Computed properties of Sr4Mn4Sn3Ge (I4mm)

This crystal was built from SrMnSn (P4/nmm) by replacing 25% of the Sn by Ge in an ordered pattern.

The DFT code relaxed the cell in PBEsol, with the DFT code's soft PAW datasets, plane waves to 420 eV, Gaussian smearing of 0.1 eV. A copy was also relaxed with the hybrid HSE06 and the machine-learned potential PET-OMat-S.

Computing times, on virtual CPUs of a shared AMD EPYC server
Method | k-points | One run
PBEsol | 5×5×5 | 2.3 min on 1 CPU
r2SCAN | 5×5×5 | 2 min on 2 CPUs
HSE06 | 5×5×5 | 1.7 min on 16 CPUs
PET-OMat-S | n/a | under 1 s on 1 CPU
PBEsol+DMFT (w2dynamics) | 6×6×6 | not given
One run is the wall time to compute the 12-atom cell from scratch, at fixed geometry with those k-points, plus any analysis of its bands, orbitals and charges, which differs between methods. DMFT's k-points and times are for primitive cells, which can have fewer atoms, and one run covers its bands and all the iterations of its loop.

The formation energy's elemental references include antiferromagnetic fcc Mn. HSE06 tends to make a metal's bands too wide and its moments too large, so a GGA is often nearer to measurement. The density of states is a broadened average over interpolated bands, and can be 20% or more from the value at the Fermi level itself. Bulk Sr4Mn4Sn3Ge was computed with parallel spins. At its relaxed geometry under PBEsol, the lower of two antiparallel starts ends about 190 meV per magnetic atom lower, so the moment, gap and stability given are not the ground state's.

Property | PBEsol | HSE06 | PET-OMat-S
Formation energy (eV/atom) | −0.205 | n/a | −0.260
Spin moment per atom (μB) | 1.22 | 1.62 | n/a
Volume per atom (Å³) | 25.46 | n/a | 27.51
Bulk modulus (GPa) | 41 | n/a | 35
Density of states within 0.4 eV of E_F (states/eV per atom) | 0.83 | 0.27 | n/a

It has no band gap in PBEsol. It has none in HSE06 either. Dynamical mean-field theory (PBEsol+DMFT in w2dynamics; U = 6 eV and J = 0.76 eV on Mn d) describes the paramagnet at 600 K. Such results depend on U and J. The paramagnet is a bad metal, in which d electrons of Mn scatter too strongly to form quasiparticles, so it has no mass enhancement. It has unscreened d moments of up to 3.5 μB.

At 0 K, PBEsol finds no imaginary vibration at the zone centre.

The crystal is tetragonal (I4mm). Its primitive cell in POSCAR format:
Sr4Mn4Sn3Ge
1.0
-4.5558 4.5558 0
-4.5558 -4.5558 0
4.5558 0 7.3614
Mn Sr Ge Sn
4 4 1 3
Direct
0.0245 0.0245 0.994
0.4694 0.4694 0.994
0.0245 0.4694 0.994
0.4694 0.0245 0.994
0.9095 0.9095 0.319
0.4227 0.4227 0.3453
0.589 0.089 0.678
0.089 0.589 0.678
0.1429 0.1429 0.7857
0.6667 0.6667 0.8335
0.3462 0.8462 0.1924
0.8462 0.3462 0.1924